Monoclinic Sr2ScTaO6 from first principles

This crystal was modelled from Sr2InTaO6 (P4/mmm; itself made from Sr2AlTaO6 by substitution) by relaxing it anew from a structure of space group C2/m, then replacing In by Sc.

How was it computed?
The geometry is from PBE (VASP, 520 eV cutoff) under symmetry constraints. Single-point runs followed with SCAN (VASP). Values from the machine-learned potential SevenNet-0+D3(BJ) follow a separate relaxation.

Computing times, on virtual CPUs of a shared server
Method | k-points | One run
PBE (VASP) | 6×6×6 | 5.1 min on 1 CPU
SCAN (VASP) | 6×6×6 | 4.4 min on 4 CPUs
SevenNet-0+D3(BJ) | n/a | under 1 s on 1 CPU
One run is the wall time to compute the 10-atom cell from scratch, at fixed geometry with those k-points, plus any analysis of its bands, orbitals and charges, which differs between methods.

A static permittivity above about 25 can be sensitive to the pseudopotential for Ta. Programs then differ by 10 to 40%, and two that agree can share an error.

Where are the atoms?
data_Sr2ScTaO6
_symmetry_space_group_name_H-M 'C2/m'
_symmetry_Int_Tables_number 12
_cell_length_a 9.937
_cell_length_b 5.752
_cell_length_c 5.775
_cell_angle_alpha 90
_cell_angle_beta 125.41
_cell_angle_gamma 90
loop_
_atom_site_label
_atom_site_fract_x
_atom_site_fract_y
_atom_site_fract_z
O1 0.2572 0 0.19
O2 0.036 0.2557 0.2933
Sr1 0.2497 0 0.7431
Sc1 0 0 0
Ta1 0 0.5 0.5

What is known of its stability?
At 0 K, PBE finds no imaginary vibration at the zone centre, though SevenNet-0+D3(BJ) finds it unstable, with imaginary vibration in a supercell of 80 atoms (down to 69i cm⁻¹).

What does the calculation predict?
Property | Method and value
Band gap (eV) | PBE gives 3.37, SCAN gives 3.82
Formation energy (eV/atom) | PBE gives −3.216, SevenNet-0+D3(BJ) gives −3.342
Volume per atom (Å³) | PBE gives 13.45, SevenNet-0+D3(BJ) gives 13.20
Mean static permittivity | PBE gives 41.0

In PBE the gap is indirect; the valence edge is mainly O p; the conduction edge is mainly Ta d and Sc d.

What has been measured?
A sample of this composition has been made, with a cell that fits P21/c (Barnes et al., 2006).